Mn2FePt3 (Cmmm)

This crystal was modelled from Mn2FeNi3 (P2/m; itself made from NiMn by substitution) by replacing Ni by Pt.

Method
LDA: plane-wave DFT (Quantum ESPRESSO), gave the structure
LAK: meta-GGA DFT (VASP), at the LDA geometry
PBE: plane-wave DFT (VASP), at the LDA geometry

Computing times, on virtual CPUs of a shared server
Method | k-points | One run
LDA (Quantum ESPRESSO) | 11×10×11 | 3.1 min on 16 CPUs
PBE (VASP) | 11×10×11 | not given
LAK (VASP) | 11×10×11 | not given
One run is the wall time to compute the 6-atom cell from scratch, at fixed geometry with those k-points, plus any analysis of its bands, orbitals and charges, which differs between methods.

The density of states is a broadened average over interpolated bands, and can be 20% or more from the value at the Fermi level itself. The formation energy's elemental references include antiferromagnetic fcc Mn. The spins were started parallel, and another order may lie lower.

Structure
data_Mn2FePt3
_symmetry_space_group_name_H-M 'Cmmm'
_symmetry_Int_Tables_number 65
_cell_length_a 3.782
_cell_length_b 11.334
_cell_length_c 3.663
_cell_angle_alpha 90
_cell_angle_beta 90
_cell_angle_gamma 90
loop_
_atom_site_label
_atom_site_fract_x
_atom_site_fract_y
_atom_site_fract_z
Mn1 0 0.162 0
Fe1 0 0.5 0
Pt1 0 0.3333 0.5
Pt2 0 0 0.5

Properties
Property | LDA | LAK | PBE
Formation energy (eV/atom) | −0.116 | n/a | n/a
Spin moment per atom (μB) | 1.46 | 2.00 | 1.60
Volume per atom (Å³) | 13.09 | n/a | n/a
Density of states at E_F (states/eV per atom) | 1.24 | 0.49 | 1.10

It has no band gap in LDA, and the states at the Fermi level are mainly Mn d, Pt d and Fe d. In VASP, LDA gives a spin moment per atom of 1.33 μB and a density of states at E_F of 1.34 states/eV per atom. The machine-learned potential PET-OMat-S has no result, as it relaxes the parent to another structure.